Computed properties of PNbO4 (Cmcm)

PNbO4 was derived from PVO4 (Cmcm) by replacing V by Nb.

The geometry is from PBE (420 eV cutoff) under symmetry constraints. Values from the machine-learned potential SevenNet-0 and r2SCAN+D3(BJ)-ATM follow a separate relaxation.

Computing times, on virtual CPUs of a shared Intel Xeon (Granite Rapids) server
Method | k-points | One run
PBE | 7×7×5 | 59 s on 1 CPU
r2SCAN+D3(BJ)-ATM | 7×7×5 | 40 s on 1 CPU
HSEsol | 4×4×3 | 3.4 min on 1 CPU
SevenNet-0 | n/a | under 1 s on 1 CPU
One run is the wall time to compute the 12-atom cell from scratch, at fixed geometry with those k-points, plus any analysis of its bands, orbitals and charges, which differs between methods.

The cell's proportions changed by 28% as it relaxed. A machine-learned potential finds that this structure, once disturbed, distorts and gains at least 26 meV per atom. The formation energy's elemental references include orthorhombic P.

Property | PBE | SevenNet-0 | r2SCAN+D3(BJ)-ATM
Formation energy (eV/atom) | −2.154 | n/a | −2.416
Volume per atom (Å³) | 11.37 | 11.57 | 10.94
Bulk modulus (GPa) | 126 | 104 | 149
Shear modulus (GPa) | 79 | 60 | 90
Highest TO phonon at Γ (cm⁻¹) | 1017 | 963 | 1069

It has no band gap in PBE.

At 0 K, PBE finds it unstable, with imaginary vibration at the zone centre (down to 277i cm⁻¹).

The crystal is orthorhombic (Cmcm). Its primitive cell in fractional coordinates:
a, b, c = 5.085, 5.085, 5.602 Å; α, β, γ = 90°, 90°, 109.68°
O 0.8174 0.7509 0.25
O 0.7509 0.8174 0.75
O 0.1826 0.2491 0.75
O 0.2491 0.1826 0.25
O 0.2516 0.7484 0.4759
O 0.7484 0.2516 0.5241
O 0.2516 0.7484 0.0241
O 0.7484 0.2516 0.9759
P 0.1464 0.8536 0.25
P 0.8536 0.1464 0.75
Nb 0.5 0.5 0.5
Nb 0.5 0.5 0

Nb has 6 O at 2.07 to 2.19 Å; P has 4 O at 1.54 to 1.58 Å.